Relaxed structures: Mg2ZnCd3O6

In Mg2ZnCd3O6, one Cd atom in 6 (site 2 of 3) was replaced by Ni or Ag. All runs used one cell of 24 atoms, in which the atoms and the lattice relaxed.

Ni substituting for Cd (site 2 of 3) in Mg2ZnCd3O6 (Cm), 1 in 6, spin-polarized, relaxed in r2SCAN:
24
Lattice="6.6972 -0.0038 -0.0056 -3.3453 -5.7744 -0.0571 -1.6691 2.8037 -8.3399" pbc="T T T"
Cd -1.678 -2.92 -8.375
Cd 1.695 -2.923 -8.37
Cd 0.006 -0.135 -8.272
Ni 3.36 -0.183 -8.199
O -1.674 -2.911 -6.163
O 1.687 -2.909 -6.15
O 3.348 -0.04 -6.232
O 0.012 -0.048 -6.102
Mg -3.338 -3.901 -5.586
Mg -1.679 -0.983 -5.584
Mg 3.349 1.868 -5.577
Mg 1.69 -0.983 -5.534
O -0.003 -4.017 -3.669
O -1.686 -0.896 -3.65
O -3.338 -4.015 -3.631
O 1.689 -0.903 -3.57
Zn 1.681 0.937 -2.882
Zn 5.019 0.917 -2.945
Cd -0.029 -2.014 -2.789
Cd 3.382 -2.024 -2.759
O 1.679 -4.803 -1.044
O -1.671 -4.638 -0.966
O -0.163 -2.014 -0.615
O 3.517 -2.017 -0.595

Ni substituting for Cd (site 2 of 3) in Mg2ZnCd3O6 (Cm), 1 in 6, spin-polarized, relaxed in PBEsol:
24
Lattice="6.696 -0.0058 -0.0094 -3.3429 -5.7677 -0.0539 -1.6649 2.8029 -8.2996" pbc="T T T"
Cd -1.677 -2.921 -8.331
Cd 1.707 -2.924 -8.329
Ni 3.366 -0.183 -8.156
Cd 0.01 -0.14 -8.241
O 3.349 -0.032 -6.226
O -1.671 -2.908 -6.134
O 1.693 -2.906 -6.125
O 0.015 -0.046 -6.08
Mg -3.334 -3.893 -5.563
Mg 0.009 -3.893 -5.616
Mg -1.676 -0.98 -5.572
Mg 1.693 -0.981 -5.52
O -3.335 -4.006 -3.6
O 0.002 -4.009 -3.644
O -1.687 -0.891 -3.629
O 1.692 -0.898 -3.545
Zn 1.683 0.944 -2.865
Zn 5.019 0.92 -2.929
Cd -0.027 -2.004 -2.783
Cd 3.383 -2.017 -2.748
O 1.681 -4.813 -1.026
O -1.667 -4.623 -0.946
O -0.18 -2.029 -0.605
O 3.535 -2.034 -0.581

Ag substituting for Cd (site 2 of 3) in Mg2ZnCd3O6 (Cm), 1 in 6, spin-polarized, relaxed in r2SCAN:
24
Lattice="6.7453 0.0005 -0.0003 -3.373 -5.7709 -0.1284 -1.6858 2.7001 -8.4244" pbc="T T T"
Cd -1.669 -3.044 -8.513
Cd 1.67 -3.041 -8.52
Cd -0.002 -0.271 -8.343
Ag -3.372 -0.587 -8.206
O -1.694 -2.924 -6.284
O 1.693 -2.926 -6.291
O 0.003 -0.074 -6.174
O 3.37 -0.027 -6.163
Mg -3.375 -3.921 -5.722
Mg 0.002 -3.891 -5.727
Mg -1.687 -1.001 -5.627
Mg 1.687 -1.011 -5.626
O -3.375 -4.033 -3.76
O 0.003 -4.019 -3.765
O 1.693 -0.958 -3.676
O -1.692 -0.924 -3.685
Zn 1.692 0.884 -3.026
Zn 5.055 0.896 -2.961
Cd -0.019 -2.034 -2.826
Cd 3.393 -2.049 -2.821
O -1.684 -4.844 -1.198
O 1.684 -4.796 -1.122
O -0.071 -1.986 -0.676
O 3.443 -1.989 -0.671

Ag substituting for Cd (site 2 of 3) in Mg2ZnCd3O6 (Cm), 1 in 6, spin-polarized, relaxed in PBEsol:
24
Lattice="6.727 0.0003 -0.0011 -3.3636 -5.7806 -0.099 -1.6803 2.7466 -8.4017" pbc="T T T"
Cd -1.667 -2.994 -8.451
Cd 1.671 -2.991 -8.459
Cd -0.002 -0.205 -8.323
Ag -3.362 -0.546 -8.179
O -1.688 -2.916 -6.237
O 1.689 -2.92 -6.246
O 0.003 -0.057 -6.157
O 3.361 -0.009 -6.142
Mg -3.365 -3.912 -5.682
Mg 0.003 -3.882 -5.688
Mg -1.683 -0.987 -5.612
Mg 1.684 -0.998 -5.616
O -3.365 -4.018 -3.709
O 0.003 -4.006 -3.714
O -1.687 -0.901 -3.66
O 1.689 -0.941 -3.655
Zn 1.688 0.903 -3.017
Zn 5.042 0.919 -2.942
Cd -0.019 -2.011 -2.81
Cd 3.385 -2.025 -2.805
O -1.678 -4.864 -1.167
O 1.679 -4.798 -1.077
O -0.083 -1.974 -0.665
O 3.446 -1.978 -0.659
